Relaxed structures: MoNiCuAl

Biaxial strain was applied to MoNiCuAl in the (001) plane. Positive strain is tensile. Indices refer to the conventional cell of the ordered crystal (Pmmm). On the tetragonal axes of the simpler crystal in which Al and Cu aren't told apart, (001) is of the type {001}. The atoms and the rest of the lattice relaxed, so that the only stress is the imposed one.

MoNiCuAl (Pmmm), relaxed in rSCAN (VASP):
{"group": "Pmmm", "cell": {"a": 3.648, "b": 3.746, "c": 3.789}, "sites": [["Al", "1a", 0, 0, 0], ["Cu", "1f", 0.5, 0.5, 0], ["Mo", "1d", 0.5, 0, 0.5], ["Ni", "1g", 0, 0.5, 0.5]]}

MoNiCuAl (Pmmm), -1% biaxial strain in the (001) plane, relaxed in PBEsol (VASP):
{"group": "Pmmm", "cell": {"a": 3.621, "b": 3.66, "c": 3.846}, "sites": [["Al", "1a", 0, 0, 0], ["Cu", "1f", 0.5, 0.5, 0], ["Mo", "1d", 0.5, 0, 0.5], ["Ni", "1g", 0, 0.5, 0.5]]}

MoNiCuAl (Pmmm), -0.5% biaxial strain in the (001) plane, relaxed in PBEsol (VASP):
{"group": "Pmmm", "cell": {"a": 3.639, "b": 3.679, "c": 3.822}, "sites": [["Al", "1a", 0, 0, 0], ["Cu", "1f", 0.5, 0.5, 0], ["Mo", "1d", 0.5, 0, 0.5], ["Ni", "1g", 0, 0.5, 0.5]]}

MoNiCuAl (Pmmm), +0.5% biaxial strain in the (001) plane, relaxed in PBEsol (VASP):
{"group": "Pmmm", "cell": {"a": 3.676, "b": 3.716, "c": 3.775}, "sites": [["Al", "1a", 0, 0, 0], ["Cu", "1f", 0.5, 0.5, 0], ["Mo", "1d", 0.5, 0, 0.5], ["Ni", "1g", 0, 0.5, 0.5]]}

MoNiCuAl (Pmmm), +1% biaxial strain in the (001) plane, relaxed in PBEsol (VASP):
{"group": "Pmmm", "cell": {"a": 3.694, "b": 3.734, "c": 3.75}, "sites": [["Al", "1a", 0, 0, 0], ["Cu", "1f", 0.5, 0.5, 0], ["Mo", "1d", 0.5, 0, 0.5], ["Ni", "1g", 0, 0.5, 0.5]]}

MoNiCuAl (Pmmm), +1% biaxial strain in the (001) plane, relaxed in rSCAN (VASP):
{"group": "Pmmm", "cell": {"a": 3.685, "b": 3.741, "c": 3.783}, "sites": [["Al", "1a", 0, 0, 0], ["Cu", "1d", 0.5, 0, 0.5], ["Mo", "1f", 0.5, 0.5, 0], ["Ni", "1g", 0, 0.5, 0.5]]}

MoNiCuAl (Pmmm), +1% biaxial strain in the (001) plane, other dimensions held, relaxed in PBEsol (VASP):
{"group": "Pmmm", "cell": {"a": 3.694, "b": 3.734, "c": 3.798}, "sites": [["Al", "1a", 0, 0, 0], ["Cu", "1f", 0.5, 0.5, 0], ["Mo", "1d", 0.5, 0, 0.5], ["Ni", "1g", 0, 0.5, 0.5]]}
